Relaxed structures: Ti9Al3C2N

Biaxial strain was applied to Ti9Al3C2N in the (10-10) plane. Positive strain is tensile. Indices refer to the conventional cell of the ordered crystal (P-3m1). On the cubic axes of the simpler crystal in which C and N aren't told apart, (10-10) is of the type {211}. The atoms and the rest of the lattice relaxed, so that the only stress is the imposed one.

Ti9Al3C2N (P-3m1), -1.2% biaxial strain in the (10-10) plane, relaxed in r2SCAN (VASP):
{"group": "C2/m", "cell": {"a": 10.277, "b": 5.801, "c": 7.106, "beta": 90.07}, "sites": [["Al", "2a", 0, 0, 0], ["Al", "4i", 0.1671, 0.5, 0.667], ["C", "4i", 0.1665, 0.5, 0.1686], ["N", "2c", 0, 0, 0.5], ["Ti", "2b", 0, 0.5, 0], ["Ti", "4e", 0.25, 0.25, 0], ["Ti", "4i", 0.1663, 0, 0.6653], ["Ti", "8j", 0.0826, 0.2487, 0.3344]]}

Ti9Al3C2N (P-3m1), -1.2% biaxial strain in the (10-10) plane, relaxed in PBEsol (VASP):
{"group": "C2/m", "cell": {"a": 10.197, "b": 5.76, "c": 7.057, "beta": 90.15}, "sites": [["Al", "2a", 0, 0, 0], ["Al", "4i", 0.1671, 0.5, 0.6672], ["C", "4i", 0.1665, 0.5, 0.1686], ["N", "2c", 0, 0, 0.5], ["Ti", "2b", 0, 0.5, 0], ["Ti", "4e", 0.25, 0.25, 0], ["Ti", "4i", 0.1661, 0, 0.6652], ["Ti", "8j", 0.0826, 0.2486, 0.3347]]}

Ti9Al3C2N (P-3m1), -2.4% biaxial strain in the (10-10) plane, relaxed in r2SCAN (VASP):
{"group": "C2/m", "cell": {"a": 10.388, "b": 5.731, "c": 7.02, "beta": 90.19}, "sites": [["Al", "2a", 0, 0, 0], ["Al", "4i", 0.1675, 0.5, 0.6668], ["C", "4i", 0.1663, 0.5, 0.1685], ["N", "2c", 0, 0, 0.5], ["Ti", "2b", 0, 0.5, 0], ["Ti", "4e", 0.25, 0.25, 0], ["Ti", "4i", 0.1665, 0, 0.6652], ["Ti", "8j", 0.0824, 0.2486, 0.3345]]}

Ti9Al3C2N (P-3m1), -2.4% biaxial strain in the (10-10) plane, relaxed in PBEsol (VASP):
{"group": "C2/m", "cell": {"a": 10.304, "b": 5.69, "c": 6.971, "beta": 90.32}, "sites": [["Al", "2a", 0, 0, 0], ["Al", "4i", 0.1674, 0.5, 0.6671], ["C", "4i", 0.1664, 0.5, 0.1686], ["N", "2c", 0, 0, 0.5], ["Ti", "2b", 0, 0.5, 0], ["Ti", "4e", 0.25, 0.25, 0], ["Ti", "4i", 0.1663, 0, 0.6651], ["Ti", "8j", 0.0825, 0.2486, 0.3347]]}

Ti9Al3C2N (P-3m1), -3.6% biaxial strain in the (10-10) plane, relaxed in r2SCAN (VASP):
{"group": "C2/m", "cell": {"a": 10.504, "b": 5.66, "c": 6.934, "beta": 90.33}, "sites": [["Al", "2a", 0, 0, 0], ["Al", "4i", 0.1678, 0.5, 0.6666], ["C", "4i", 0.1663, 0.5, 0.1685], ["N", "2c", 0, 0, 0.5], ["Ti", "2b", 0, 0.5, 0], ["Ti", "4e", 0.25, 0.25, 0], ["Ti", "4i", 0.1666, 0, 0.6651], ["Ti", "8j", 0.0824, 0.2485, 0.3346]]}

Ti9Al3C2N (P-3m1), -3.6% biaxial strain in the (10-10) plane, relaxed in PBEsol (VASP):
{"group": "C2/m", "cell": {"a": 10.416, "b": 5.62, "c": 6.886, "beta": 90.49}, "sites": [["Al", "2a", 0, 0, 0], ["Al", "4i", 0.1677, 0.5, 0.6669], ["C", "4i", 0.1664, 0.5, 0.1686], ["N", "2c", 0, 0, 0.5], ["Ti", "2b", 0, 0.5, 0], ["Ti", "4e", 0.25, 0.25, 0], ["Ti", "4i", 0.1664, 0, 0.6651], ["Ti", "8j", 0.0824, 0.2486, 0.3348]]}

Ti9Al3C2N (P-3m1), -3.6% biaxial strain in the (10-10) plane, other dimensions held, relaxed in r2SCAN (VASP):
{"group": "C2/m", "cell": {"a": 10.17, "b": 5.66, "c": 6.934, "beta": 90.0}, "sites": [["Al", "2a", 0, 0, 0], ["Al", "4i", 0.1673, 0.5, 0.667], ["C", "4i", 0.1664, 0.5, 0.1685], ["N", "2c", 0, 0, 0.5], ["Ti", "2b", 0, 0.5, 0], ["Ti", "4e", 0.25, 0.25, 0], ["Ti", "4i", 0.1665, 0, 0.6652], ["Ti", "8j", 0.0825, 0.2487, 0.3343]]}

Ti9Al3C2N (P-3m1), -3.6% biaxial strain in the (10-10) plane, other dimensions held, relaxed in PBEsol (VASP):
{"group": "C2/m", "cell": {"a": 10.097, "b": 5.62, "c": 6.885, "beta": 90.0}, "sites": [["Al", "2a", 0, 0, 0], ["Al", "4i", 0.1672, 0.5, 0.6672], ["C", "4i", 0.1665, 0.5, 0.1686], ["N", "2c", 0, 0, 0.5], ["Ti", "2b", 0, 0.5, 0], ["Ti", "4e", 0.25, 0.25, 0], ["Ti", "4i", 0.1663, 0, 0.6651], ["Ti", "8j", 0.0825, 0.2486, 0.3347]]}
